Relaxed structures: ScCu3In2O6

A uniaxial stress strained ScCu3In2O6 along [100]. Positive strain is tensile. Indices refer to the conventional cell of the ordered crystal (C2/m). The atoms and the rest of the lattice relaxed, so that the only stress is the imposed one.

ScCu3In2O6 (C2/m), relaxed in PBE (VASP):
{"group": "C2/m", "cell": {"a": 11.776, "b": 3.32, "c": 9.628, "beta": 117.51}, "sites": [["Cu", "2c", 0, 0, 0.5], ["Cu", "4i", 0.1691, 0.5, 0.842], ["In", "4i", 0.1665, 0.5, 0.3306], ["O", "4i", 0.0268, 0.5, 0.8758], ["O", "4i", 0.1408, 0, 0.4638], ["O", "4i", 0.1895, 0, 0.1946], ["Sc", "2a", 0, 0, 0]]}

ScCu3In2O6 (C2/m), -0.75% uniaxial strain along [100], relaxed in PBE (VASP):
{"group": "C2/m", "cell": {"a": 11.688, "b": 3.328, "c": 9.679, "beta": 117.63}, "sites": [["Cu", "2c", 0, 0, 0.5], ["Cu", "4i", 0.1696, 0.5, 0.8428], ["In", "4i", 0.1665, 0.5, 0.3306], ["O", "4i", 0.0271, 0.5, 0.8771], ["O", "4i", 0.1405, 0, 0.4624], ["O", "4i", 0.1897, 0, 0.1961], ["Sc", "2a", 0, 0, 0]]}

ScCu3In2O6 (C2/m), -1.5% uniaxial strain along [100], relaxed in PBE (VASP):
{"group": "C2/m", "cell": {"a": 11.6, "b": 3.335, "c": 9.736, "beta": 117.84}, "sites": [["Cu", "2c", 0, 0, 0.5], ["Cu", "4i", 0.1698, 0.5, 0.8431], ["In", "4i", 0.1666, 0.5, 0.3307], ["O", "4i", 0.0275, 0.5, 0.8785], ["O", "4i", 0.14, 0, 0.4607], ["O", "4i", 0.1902, 0, 0.1978], ["Sc", "2a", 0, 0, 0]]}

ScCu3In2O6 (C2/m), -2.25% uniaxial strain along [100], relaxed in PBE (VASP):
{"group": "C2/m", "cell": {"a": 11.513, "b": 3.343, "c": 9.789, "beta": 118.01}, "sites": [["Cu", "2c", 0, 0, 0.5], ["Cu", "4i", 0.1701, 0.5, 0.8436], ["In", "4i", 0.1666, 0.5, 0.3307], ["O", "4i", 0.0278, 0.5, 0.8799], ["O", "4i", 0.1395, 0, 0.4591], ["O", "4i", 0.1906, 0, 0.1993], ["Sc", "2a", 0, 0, 0]]}

ScCu3In2O6 (C2/m), -2.25% uniaxial strain along [100], other dimensions held, relaxed in PBE (VASP):
{"group": "C2/m", "cell": {"a": 11.511, "b": 3.32, "c": 9.581, "beta": 116.97}, "sites": [["Cu", "2c", 0, 0, 0.5], ["Cu", "4i", 0.17, 0.5, 0.8435], ["In", "4i", 0.1666, 0.5, 0.3306], ["O", "4i", 0.0261, 0.5, 0.8764], ["O", "4i", 0.1414, 0, 0.4627], ["O", "4i", 0.1889, 0, 0.1959], ["Sc", "2a", 0, 0, 0]]}
